Relaxed structures: LiCoC4O4

The amount of B in LiCoC4O4 was varied, by putting it in place of one C atom in cells of 40, 20 and 10 atoms. In each cell the atoms and the lattice relaxed.

LiCoC4O4 (P-43m), relaxed in r2SCAN (VASP):
{"group": "P-43m", "cell": {"a": 5.558}, "sites": [["C", "4e", 0.32, 0.32, 0.68], ["Co", "1b", 0.5, 0.5, 0.5], ["Li", "1a", 0, 0, 0], ["O", "4e", 0.1984, 0.1984, 0.8016]]}

LiCoC4O4 (P-43m), relaxed in LDA (GPAW):
{"group": "P-43m", "cell": {"a": 5.512}, "sites": [["C", "4e", 0.3197, 0.3197, 0.6803], ["Co", "1b", 0.5, 0.5, 0.5], ["Li", "1a", 0, 0, 0], ["O", "4e", 0.1978, 0.1978, 0.8022]]}

LiCoC4O4 (P-43m), relaxed in SCAN (VASP):
{"group": "P-43m", "cell": {"a": 5.539}, "sites": [["C", "4e", 0.3197, 0.3197, 0.6803], ["Co", "1b", 0.5, 0.5, 0.5], ["Li", "1a", 0, 0, 0], ["O", "4e", 0.1981, 0.1981, 0.8019]]}

B substituting for C in LiCoC4O4 (P-43m), 6.25% B, spin-polarized, relaxed in r2SCAN (VASP):
{"group": "R3m", "cell": {"a": 15.877, "c": 9.259}, "sites": [["B", "3a", 0, 0, 0.8848], ["C", "9b", 0.026, 0.513, 0.8053], ["C", "9b", 0.1025, 0.2051, 0.4081], ["C", "9b", 0.1265, 0.0632, 0.0949], ["C", "18c", 0.1037, 0.3841, 0.3752], ["Co", "3a", 0, 0, 0.0865], ["Co", "9b", 0.0147, 0.5074, 0.9915], ["Li", "3a", 0, 0, 0.555], ["Li", "9b", 0.0143, 0.5072, 0.4737], ["O", "3a", 0, 0, 0.752], ["O", "9b", 0.0307, 0.5153, 0.679], ["O", "9b", 0.0646, 0.1292, 0.465], ["O", "9b", 0.2114, 0.1057, 0.0912], ["O", "18c", 0.0292, 0.2655, 0.7407]]}

B substituting for C in LiCoC4O4 (P-43m), 6.25% B, spin-polarized, relaxed in PBEsol (VASP):
{"group": "R3m", "cell": {"a": 16.002, "c": 9.28}, "sites": [["B", "3a", 0, 0, 0.878], ["C", "9b", 0.0181, 0.5091, 0.8096], ["C", "9b", 0.1035, 0.2071, 0.4045], ["C", "9b", 0.1251, 0.0625, 0.0849], ["C", "18c", 0.1051, 0.3853, 0.3816], ["Co", "3a", 0, 0, 0.0773], ["Co", "9b", 0.0116, 0.5058, 0.9955], ["Li", "3a", 0, 0, 0.5468], ["Li", "9b", 0.0114, 0.5057, 0.475], ["O", "3a", 0, 0, 0.7448], ["O", "9b", 0.0197, 0.5098, 0.6828], ["O", "9b", 0.0649, 0.1297, 0.4562], ["O", "9b", 0.2098, 0.1049, 0.0823], ["O", "18c", 0.0286, 0.2645, 0.7486]]}

B substituting for C in LiCoC4O4 (P-43m), 12.5% B, spin-polarized, relaxed in r2SCAN (VASP):
20
Lattice="5.6893 0 -5.6893 -5.6893 5.6893 0 5.4002 -0.2891 5.4002" pbc="T T T"
B 1.965 1.965 -3.724
Co 3.049 3.049 -2.64
C 3.844 1.718 -1.846
C 1.718 3.844 -1.846
O 4.369 0.819 -1.321
O 0.819 4.369 -1.321
Li 5.276 5.276 -0.414
Li 5.599 -0.09 -0.09
O 4.254 4.254 0.844
O -1.321 4.369 0.819
O 0.97 0.97 0.97
O 6.655 0.965 0.965
C 1.645 1.645 1.645
C 3.619 3.619 1.595
C -1.846 3.844 1.718
Co 2.641 2.641 2.641
C 3.619 1.595 3.619
C 1.595 3.619 3.619
O 4.254 0.844 4.254
O 0.844 4.254 4.254

B substituting for C in LiCoC4O4 (P-43m), 12.5% B, spin-polarized, relaxed in PBEsol (VASP):
20
Lattice="5.7277 0 -5.7277 -5.7277 5.7277 0 5.4018 -0.3259 5.4018" pbc="T T T"
B 2.024 2.024 -3.704
Co 3.096 3.096 -2.632
C 3.877 1.757 -1.851
C 1.757 3.877 -1.851
O 4.401 0.847 -1.327
O 0.847 4.401 -1.327
Li 5.232 5.232 -0.496
Li 5.648 -0.08 -0.08
O 4.217 4.217 0.8
O -1.327 4.401 0.847
O 0.936 0.936 0.936
O 6.71 0.983 0.983
C 1.614 1.614 1.614
C 3.582 3.582 1.56
C -1.851 3.877 1.757
Co 2.608 2.608 2.608
C 3.582 1.56 3.582
C 1.56 3.582 3.582
O 4.217 0.8 4.217
O 0.8 4.217 4.217

B substituting for C in LiCoC4O4 (P-43m), 25% B, spin-polarized, relaxed in r2SCAN (VASP):
10
Lattice="-5.5397 0.2069 0.2069 -0.2069 -0.2069 5.5397 -0.2069 5.5397 -0.2069" pbc="T T T"
O -1.421 4.326 0.77
O -4.51 1.237 1.237
C -1.933 3.814 1.686
B -3.8 1.947 1.947
Co -2.719 3.027 3.027
C -1.933 1.686 3.814
C -4.061 3.814 3.814
O -1.421 0.77 4.326
O -4.977 4.326 4.326
Li -0.432 5.315 5.315

B substituting for C in LiCoC4O4 (P-43m), 25% B, spin-polarized, relaxed in PBEsol (VASP):
10
Lattice="-5.5513 0.2416 0.2416 -0.2416 -0.2416 5.5513 -0.2416 5.5513 -0.2416" pbc="T T T"
O -1.473 4.32 0.761
O -4.529 1.264 1.264
C -1.977 3.816 1.694
B -3.815 1.978 1.978
Co -2.747 3.046 3.046
C -1.977 1.694 3.816
C -4.099 3.816 3.816
O -1.473 0.761 4.32
O -5.032 4.32 4.32
Li -0.516 5.277 5.277

B substituting for C in LiCoC4O4 (P-43m), 25% B, spin-polarized, relaxed in LDA (GPAW) (doubtful):
10
Lattice="-5.4295 0.3093 0.3093 -0.3093 -0.3093 5.4295 -0.3093 5.4295 -0.3093" pbc="T T T"
O -1.532 4.206 0.668
O -4.471 1.267 1.267
C -1.979 3.76 1.647
B -3.761 1.978 1.978
Co -2.713 3.026 3.026
C -1.979 1.647 3.76
C -4.092 3.76 3.76
O -1.532 0.668 4.206
O -5.071 4.206 4.206
Li -0.705 5.034 5.034

B substituting for C in LiCoC4O4 (P-43m), 25% B, spin-polarized, relaxed in SCAN (VASP):
10
Lattice="-5.5208 0.2103 0.2103 -0.2103 -0.2103 5.5208 -0.2103 5.5208 -0.2103" pbc="T T T"
O -1.422 4.309 0.76
O -4.498 1.233 1.233
C -1.926 3.805 1.68
B -3.789 1.942 1.942
Co -2.707 3.024 3.024
C -1.926 1.68 3.805
C -4.051 3.805 3.805
O -1.422 0.76 4.309
O -4.971 4.309 4.309
Li -0.443 5.288 5.288
